Relaxed structures: CsPbI3

Films of CsPbI3 were cut with (100) or (110) faces. Each has the bulk's composition, and bare surfaces. Indices refer to the conventional cell of the ordered crystal (Cmcm). The in-plane lattice was held at the bulk's, and all atoms relaxed.

The (100) surface of CsPbI3 (Cmcm), 9.4 Å film, relaxed in HSE06:
40
Lattice="16.1239 0 0 0 12.3519 0 0 0 20.0487" pbc="T T F"
I 2.226 0.428 6.206
I 7.567 3.088 6.183
I 2.226 5.748 6.206
I 13.897 6.604 6.206
I 8.557 9.264 6.183
I 13.897 11.924 6.206
Cs 12.339 3.088 6.489
Cs 3.785 9.264 6.489
Pb 8.062 0 7.023
Pb 8.062 6.176 7.023
Pb 0 0 8.202
Pb 0 6.176 8.202
Cs 4.109 3.088 8.309
Cs 12.015 9.264 8.309
I 15.27 3.088 8.84
I 0.854 9.264 8.84
I 10.287 0.503 8.937
I 10.287 5.673 8.937
I 5.836 6.679 8.937
I 5.836 11.849 8.937
I 2.226 0.503 11.111
I 2.226 5.673 11.111
I 13.898 6.679 11.111
I 13.898 11.849 11.111
I 7.208 3.088 11.209
I 8.916 9.264 11.209
Cs 12.171 3.088 11.739
Cs 3.953 9.264 11.739
Pb 8.062 0 11.847
Pb 8.062 6.176 11.847
Pb 0 0 13.025
Pb 0 6.176 13.025
Cs 4.277 3.088 13.56
Cs 11.847 9.264 13.56
I 10.288 0.428 13.843
I 10.288 5.748 13.843
I 5.835 6.604 13.843
I 5.835 11.924 13.843
I 15.629 3.088 13.866
I 0.495 9.264 13.866

The (100) surface of CsPbI3 (Cmcm), 9.4 Å film, relaxed in PBEsol:
40
Lattice="15.3764 0 0 0 12.2637 0 0 0 20.0487" pbc="T T F"
I 2.222 0.387 6.284
I 7.319 3.066 6.324
I 2.222 5.745 6.284
I 13.155 6.519 6.284
I 8.057 9.198 6.324
I 13.155 11.876 6.284
Cs 11.688 3.066 6.624
Cs 3.689 9.198 6.624
Pb 7.688 0 7.126
Pb 7.688 6.132 7.126
Pb 0 0 8.288
Pb 0 6.132 8.288
Cs 3.875 3.066 8.368
Cs 11.502 9.198 8.368
I 14.605 3.066 8.949
I 0.771 9.198 8.949
I 9.888 0.456 9.058
I 9.888 5.676 9.058
I 5.488 6.588 9.058
I 5.488 11.807 9.058
I 2.2 0.456 10.991
I 2.2 5.676 10.991
I 13.177 6.588 10.991
I 13.177 11.807 10.991
I 6.917 3.066 11.099
I 8.46 9.198 11.099
Cs 11.563 3.066 11.681
Cs 3.813 9.198 11.681
Pb 7.688 0 11.76
Pb 7.688 6.132 11.76
Pb 0 0 12.922
Pb 0 6.132 12.922
Cs 3.999 3.066 13.425
Cs 11.377 9.198 13.425
I 15.008 3.066 13.725
I 0.369 9.198 13.725
I 9.91 0.387 13.765
I 9.91 5.745 13.765
I 5.467 6.519 13.765
I 5.467 11.876 13.765

The (100) surface of CsPbI3 (Cmcm), 9.4 Å film, relaxed in r2SCAN:
40
Lattice="15.8301 0 0 0 12.4086 0 0 0 20.0487" pbc="T T F"
I 2.234 0.432 6.215
I 2.234 5.772 6.215
I 13.596 6.637 6.215
I 13.596 11.976 6.215
I 7.444 3.102 6.26
I 8.386 9.306 6.26
Cs 12.042 3.102 6.486
Cs 3.788 9.306 6.486
Pb 7.915 0 7.047
Pb 7.915 6.204 7.047
Pb 0 0 8.213
Pb 0 6.204 8.213
Cs 3.996 3.102 8.396
Cs 11.834 9.306 8.396
I 15.004 3.102 8.856
I 0.826 9.306 8.856
I 10.134 0.506 8.974
I 10.134 5.698 8.974
I 5.696 6.71 8.974
I 5.696 11.903 8.974
I 2.219 0.506 11.075
I 2.219 5.698 11.075
I 13.611 6.71 11.075
I 13.611 11.903 11.075
I 7.089 3.102 11.192
I 8.741 9.306 11.192
Cs 11.911 3.102 11.652
Cs 3.919 9.306 11.652
Pb 7.915 0 11.836
Pb 7.915 6.204 11.836
Pb 0 0 13.001
Pb 0 6.204 13.001
Cs 4.127 3.102 13.563
Cs 11.704 9.306 13.563
I 10.149 0.432 13.833
I 15.359 3.102 13.789
I 10.149 5.772 13.833
I 5.681 6.637 13.833
I 0.471 9.306 13.789
I 5.681 11.976 13.833

The (110) surface of CsPbI3 (Cmcm), 9.0 Å film, relaxed in HSE06:
20
Lattice="12.3519 0 0 0 8.4105 0 0 0 20.7323" pbc="T T F"
I 0.405 7.08 6.52
I 5.771 7.08 6.52
Cs 9.264 5.58 7.037
I 3.088 2.188 7.409
Pb 0.14 1.202 8.127
Pb 6.036 1.202 8.127
I 9.264 0.772 8.265
Cs 3.088 5.703 8.964
I 6.803 4.298 9.879
I 11.725 4.298 9.879
I 0.627 0.022 10.853
I 5.549 0.022 10.853
Cs 9.264 7.027 11.768
I 3.088 3.548 12.467
Pb 6.316 3.118 12.606
Pb 12.212 3.118 12.606
I 9.264 2.132 13.323
Cs 3.088 7.15 13.695
I 6.581 5.65 14.212
I 11.947 5.65 14.212

The (110) surface of CsPbI3 (Cmcm), 9.0 Å film, relaxed in PBEsol:
20
Lattice="12.2637 0 0 0 8.039 0 0 0 20.7323" pbc="T T F"
I 0.349 6.672 6.58
I 5.782 6.672 6.58
Cs 9.198 5.227 7.114
I 3.066 2.037 7.562
Pb 0.109 1.169 8.185
Pb 6.023 1.169 8.185
I 9.198 0.728 8.392
Cs 3.066 5.547 8.972
I 6.695 4.159 9.84
I 11.701 4.159 9.84
I 0.563 8.009 10.892
I 5.569 8.009 10.892
Cs 9.198 6.621 11.76
I 3.066 3.401 12.34
Pb 6.24 2.96 12.547
Pb 12.155 2.96 12.547
I 9.198 2.092 13.171
Cs 3.066 6.941 13.619
I 6.481 5.496 14.152
I 11.914 5.496 14.152

The (110) surface of CsPbI3 (Cmcm), 9.0 Å film, relaxed in r2SCAN:
20
Lattice="12.4086 0 0 0 8.2683 0 0 0 20.7323" pbc="T T F"
I 0.388 6.897 6.517
I 5.816 6.897 6.517
Cs 9.306 5.37 7.056
I 3.102 2.121 7.504
Pb 0.125 1.177 8.118
Pb 6.08 1.177 8.118
I 9.306 0.741 8.313
Cs 3.102 5.67 8.99
I 6.811 4.244 9.882
I 11.802 4.244 9.882
I 0.607 0.003 10.851
I 5.598 0.003 10.851
Cs 9.306 6.845 11.742
I 3.102 3.506 12.419
Pb 6.329 3.07 12.614
Pb 12.284 3.07 12.614
I 9.306 2.126 13.228
Cs 3.102 7.145 13.676
I 6.593 5.618 14.215
I 12.02 5.618 14.215
